Relaxed structures: TaMnNi2

Superlattices of TaMnNi2 and NbMnNi2 were built with (001) interfaces. Each has n planes of Ta and then n of Nb, and n was varied. Each stands free: its atoms and lattice relaxed, so the two kinds of layer share one in-plane lattice. The two pure crystals are given unstrained, in the same structure.

TaMnNi2 (I4/mmm), spin-polarized, relaxed in r2SCAN (VASP):
{"group": "I4/mmm", "cell": {"a": 3.679, "c": 7.498}, "sites": [["Mn", "2b", 0, 0, 0.5], ["Ni", "4d", 0, 0.5, 0.25], ["Ta", "2a", 0, 0, 0]]}

TaMnNi2 (I4/mmm), spin-polarized, relaxed in rSCAN (VASP):
{"group": "I4/mmm", "cell": {"a": 3.67, "c": 7.5}, "sites": [["Mn", "2b", 0, 0, 0.5], ["Ni", "4d", 0, 0.5, 0.25], ["Ta", "2a", 0, 0, 0]]}

TaMnNi2 (I4/mmm), spin-polarized, relaxed in r2SCAN-L (VASP):
{"group": "I4/mmm", "cell": {"a": 3.665, "c": 7.565}, "sites": [["Mn", "2b", 0, 0, 0.5], ["Ni", "4d", 0, 0.5, 0.25], ["Ta", "2a", 0, 0, 0]]}

TaMnNi2 (I4/mmm), spin-polarized, relaxed in MS-B86bl (VASP):
{"group": "I4/mmm", "cell": {"a": 3.646, "c": 7.505}, "sites": [["Mn", "2b", 0, 0, 0.5], ["Ni", "4d", 0, 0.5, 0.25], ["Ta", "2a", 0, 0, 0]]}

TaNbMn2Ni4 (P4/mmm), 1 + 1 superlattice, spin-polarized, relaxed in PBEsol (VASP):
{"group": "P4/mmm", "cell": {"a": 3.608, "c": 7.501}, "sites": [["Mn", "1b", 0, 0, 0.5], ["Mn", "1c", 0.5, 0.5, 0], ["Nb", "1a", 0, 0, 0], ["Ni", "4i", 0, 0.5, 0.2506], ["Ta", "1d", 0.5, 0.5, 0.5]]}

TaNbMn2Ni4 (P4/mmm), 1 + 1 superlattice, spin-polarized, relaxed in rSCAN (VASP):
{"group": "P4/mmm", "cell": {"a": 3.676, "c": 7.5}, "sites": [["Mn", "1b", 0, 0, 0.5], ["Mn", "1c", 0.5, 0.5, 0], ["Nb", "1a", 0, 0, 0], ["Ni", "4i", 0, 0.5, 0.2518], ["Ta", "1d", 0.5, 0.5, 0.5]]}

TaNbMn2Ni4 (P4/mmm), 1 + 1 superlattice, spin-polarized, relaxed in MS-B86bl (VASP):
{"group": "P4/mmm", "cell": {"a": 3.648, "c": 7.523}, "sites": [["Mn", "1b", 0, 0, 0.5], ["Mn", "1c", 0.5, 0.5, 0], ["Nb", "1a", 0, 0, 0], ["Ni", "4i", 0, 0.5, 0.2515], ["Ta", "1d", 0.5, 0.5, 0.5]]}

TaNbMn2Ni4 (P4/nmm), 2 + 2 superlattice, spin-polarized, relaxed in PBEsol (VASP):
{"group": "P4/nmm", "origin": 2, "cell": {"a": 3.606, "c": 15.003}, "sites": [["Mn", "2c", 0.25, 0.25, 0.1248], ["Mn", "2c", 0.25, 0.25, 0.6252], ["Nb", "2c", 0.25, 0.25, 0.3751], ["Ni", "2a", 0.25, 0.75, 0], ["Ni", "2b", 0.25, 0.75, 0.5], ["Ni", "4f", 0.25, 0.75, 0.2496], ["Ta", "2c", 0.25, 0.25, 0.8749]]}

NbMnNi2 (I4/mmm), spin-polarized, relaxed in PBEsol (VASP):
{"group": "I4/mmm", "cell": {"a": 3.604, "c": 7.508}, "sites": [["Mn", "2b", 0, 0, 0.5], ["Nb", "2a", 0, 0, 0], ["Ni", "4d", 0, 0.5, 0.25]]}
